Relaxed structures: GeNb3C3Sn

In GeNb3C3Sn, every Nb atom was replaced by Ti, Mo or Pb. Each began in the structure of GeNb3C3Sn, and the atoms and the lattice relaxed within its symmetry.

GeTi3C3Sn (P3m1), held on the lattice of GeNb3C3Sn, relaxed in rVV10:
{"group": "P3m1", "cell": {"a": 3.389, "c": 14.279}, "sites": [["C", "1a", 0, 0, 0.49], ["C", "1b", "1/3", "2/3", 0.3068], ["C", "1c", "2/3", "1/3", 0.6818], ["Ge", "1a", 0, 0, 0.0729], ["Sn", "1c", "2/3", "1/3", 0.842], ["Ti", "1a", 0, 0, 0.2696], ["Ti", "1a", 0, 0, 0.6378], ["Ti", "1b", "1/3", "2/3", 0.4511]]}
